Tetragonal LuGe2TaO8 from first principles

This crystal was modelled from ScGe2TaO8 (I-4; itself made from HfGeO4 by substitution) by replacing Sc by Lu.

The geometry is from r2SCAN (our DFT code, 500 eV cutoff) under symmetry constraints. Single-point runs followed with the hybrid HSE06 (VASP).

Computing times, on virtual CPUs of a shared AMD EPYC server
Method | k-points | One run
r2SCAN (our DFT code) | 8×8×8 | 2.5 min on 1 CPU
r2SCAN+D3(BJ)-ATM (our DFT code) | 8×8×8 | 75 s on 1 CPU
LMBJ (VASP) | 8×8×8 | not given
B3LYP (VASP) | 3×3×3 | not given
HSE06 (VASP) | 3×3×3 | not given
HSE06+BSE (VASP) | 6×6×6 | not given
One run is the wall time to compute the 12-atom cell from scratch, at fixed geometry with those k-points, plus any analysis of its bands, orbitals and charges, which differs between methods. Semilocal runs correct the energies, forces and stresses of B3LYP (VASP) and HSE06 (VASP) for a coarse k-mesh, and a single run's time leaves them out. The time of a method with +BSE in its name includes its semilocal bands and screening, but not the run whose gap it borrows.

For the thermal conductivity, force constants were fitted to randomly displaced supercells, with k-meshes of their own, for the phonons' Boltzmann equation with three-phonon, four-phonon and isotope scattering. The crystal is perfect, ordered and at its 0 K volume, and conduction and scattering by electrons are left out. With r2SCAN or PBEsol, half of about 90 measured crystals came within a fifth and nine in ten within a factor of 2, not counting the softest and most anharmonic, for which no value is given. Heat that tunnels between modes is added, by Wigner's formula. A learned potential lacks long-range dipole forces, and is typically 10 to 25% from DFT. The HSE06 k-mesh is coarse, which can put its gap about 0.05 eV off.

The crystal is tetragonal (I-4). Its primitive cell in extended XYZ format, in Å:
12
Lattice="-2.423 2.423 5.3067 2.423 -2.423 5.3067 2.423 2.423 -5.3067" pbc="T T T"
O 3.201 1.289 -1.725
O -1.105 1.528 6.092
O 3.528 0.895 0.785
O -0.778 1.134 3.582
O 0.895 1.318 -0.785
O 1.289 1.645 1.725
O 1.134 0.778 7.031
O 1.528 1.105 4.521
Lu 2.423 0 2.653
Ge 0 0 0
Ge 0 2.423 2.653
Ta 0 0 5.307

Property | Method and value
Band gap (eV) | r2SCAN gives 3.94, HSE06 gives 5.11
Formation energy (eV/atom) | r2SCAN gives −2.625
Volume per atom (Å³) | r2SCAN gives 10.39
Mean lattice thermal conductivity at 300 K (W/(m K)) | r2SCAN gives 8.51

In r2SCAN the gap is nearly direct; the valence edge is mainly O p; the conduction edge is mainly Ta d.

At 0 K, r2SCAN finds no imaginary vibration at the zone centre.